Monoclinic In3Ga3TeSe5 from first principles

This crystal was built from InGaTe2 (P2/m; itself made from InTe by substitution) by replacing 83.3% of the Te by Se in an ordered pattern.

Structure relaxed by PBE in the program VASP. Relaxed separately: the machine-learned potential SevenNet-l3i5.

Computing times, on virtual CPUs of a shared server
Method | k-points | One run
PBE (VASP) | 4×7×3 | 3.1 min on 2 CPUs
TPSS (VASP) | 4×7×3 | 2.8 min on 8 CPUs
SevenNet-l3i5 | n/a | under 1 s on 1 CPU
One run is the wall time to compute the 12-atom cell from scratch, at fixed geometry with those k-points, plus any analysis of its bands, orbitals and charges, which differs between methods.

The density of states is a broadened average over interpolated bands, and can be 20% or more from the value at the Fermi level itself.

Property | Method and value
Formation energy (eV/atom) | PBE gives −0.362, SevenNet-l3i5 gives −0.376
Volume per atom (Å³) | PBE gives 24.76, SevenNet-l3i5 gives 25.23
Bulk modulus (GPa) | SevenNet-l3i5 gives 40
Density of states within 0.4 eV of E_F (states/eV per atom) | PBE gives 0.39

It has no band gap in PBE, and the states at the Fermi level are mainly Se p and Ga s.

At 0 K, SevenNet-l3i5 finds no imaginary vibration in a supercell of 24 atoms. Its PBE energy of mixing from InGaTe2 and InGaSe2 in the P2/m structure is +11 meV/atom.

The crystal is monoclinic (Pm). Its primitive cell in extended XYZ format, in Å:
12
Lattice="-7.0867 0 -0.0249 0 -4.131 0 0.0347 0 10.1494" pbc="T T T"
Ga -0.041 0 10.044
Ga -1.146 -2.065 3.578
Ga -5.868 -2.065 6.702
In -2.339 0 6.806
In -3.449 -2.065 10.124
In -4.66 0 3.387
Se -2.338 0 1.59
Se -3.519 -2.065 5.064
Se -4.68 0 8.468
Se 0.006 0 5.114
Se -1.167 -2.065 8.451
Te -5.989 -2.065 1.593